Relaxed structures: KSbS2

A uniaxial stress strained KSbS2 along [010]. Positive strain is tensile. The atoms and the rest of the lattice relaxed, so that the only stress is the imposed one.

KSbS2 (C2/c), relaxed in r2SCAN:
{"group": "C2/c", "cell": {"a": 8.861, "b": 9.2, "c": 6.904, "beta": 121.94}, "sites": [["K", "4e", 0, 0.1425, 0.75], ["S", "8f", 0.2031, 0.4257, 0.7224], ["Sb", "4e", 0, 0.4091, 0.25]]}

KSbS2 (C2/c), -1.5% uniaxial strain along [010], relaxed in r2SCAN:
{"group": "C2/c", "cell": {"a": 8.922, "b": 9.063, "c": 6.913, "beta": 122.06}, "sites": [["K", "4e", 0, 0.1399, 0.75], ["S", "8f", 0.2019, 0.4251, 0.7224], ["Sb", "4e", 0, 0.4075, 0.25]]}

KSbS2 (C2/c), -1.5% uniaxial strain along [010], relaxed in PBEsol:
{"group": "C2/c", "cell": {"a": 8.784, "b": 8.865, "c": 6.868, "beta": 121.82}, "sites": [["K", "4e", 0, 0.1393, 0.75], ["S", "8f", 0.2045, 0.4223, 0.7204], ["Sb", "4e", 0, 0.4053, 0.25]]}

KSbS2 (C2/c), -0.75% uniaxial strain along [010], relaxed in r2SCAN:
{"group": "C2/c", "cell": {"a": 8.891, "b": 9.132, "c": 6.908, "beta": 122.01}, "sites": [["K", "4e", 0, 0.1412, 0.75], ["S", "8f", 0.2025, 0.4254, 0.7224], ["Sb", "4e", 0, 0.4084, 0.25]]}

KSbS2 (C2/c), -0.75% uniaxial strain along [010], relaxed in PBEsol:
{"group": "C2/c", "cell": {"a": 8.756, "b": 8.933, "c": 6.864, "beta": 121.77}, "sites": [["K", "4e", 0, 0.1406, 0.75], ["S", "8f", 0.2051, 0.4226, 0.7205], ["Sb", "4e", 0, 0.4062, 0.25]]}

KSbS2 (C2/c), +0.75% uniaxial strain along [010], relaxed in r2SCAN:
{"group": "C2/c", "cell": {"a": 8.83, "b": 9.27, "c": 6.9, "beta": 121.89}, "sites": [["K", "4e", 0, 0.1435, 0.75], ["S", "8f", 0.2036, 0.4259, 0.7225], ["Sb", "4e", 0, 0.41, 0.25]]}

KSbS2 (C2/c), +0.75% uniaxial strain along [010], relaxed in PBEsol:
{"group": "C2/c", "cell": {"a": 8.701, "b": 9.068, "c": 6.855, "beta": 121.66}, "sites": [["K", "4e", 0, 0.143, 0.75], ["S", "8f", 0.2062, 0.4232, 0.7207], ["Sb", "4e", 0, 0.4079, 0.25]]}

KSbS2 (C2/c), +1.5% uniaxial strain along [010], relaxed in r2SCAN:
{"group": "C2/c", "cell": {"a": 8.8, "b": 9.339, "c": 6.895, "beta": 121.83}, "sites": [["K", "4e", 0, 0.1446, 0.75], ["S", "8f", 0.2042, 0.4262, 0.7226], ["Sb", "4e", 0, 0.4108, 0.25]]}

KSbS2 (C2/c), +1.5% uniaxial strain along [010], relaxed in PBEsol:
{"group": "C2/c", "cell": {"a": 8.676, "b": 9.135, "c": 6.85, "beta": 121.62}, "sites": [["K", "4e", 0, 0.144, 0.75], ["S", "8f", 0.2067, 0.4235, 0.7208], ["Sb", "4e", 0, 0.4088, 0.25]]}

KSbS2 (C2/c), +1.5% uniaxial strain along [010], other dimensions held, relaxed in r2SCAN:
{"group": "C2/c", "cell": {"a": 8.861, "b": 9.339, "c": 6.904, "beta": 121.94}, "sites": [["K", "4e", 0, 0.1441, 0.75], ["S", "8f", 0.2032, 0.4265, 0.7228], ["Sb", "4e", 0, 0.4109, 0.25]]}

KSbS2 (C2/c), +1.5% uniaxial strain along [010], other dimensions held, relaxed in PBEsol:
{"group": "C2/c", "cell": {"a": 8.727, "b": 9.135, "c": 6.859, "beta": 121.71}, "sites": [["K", "4e", 0, 0.1435, 0.75], ["S", "8f", 0.2058, 0.4238, 0.7209], ["Sb", "4e", 0, 0.4089, 0.25]]}
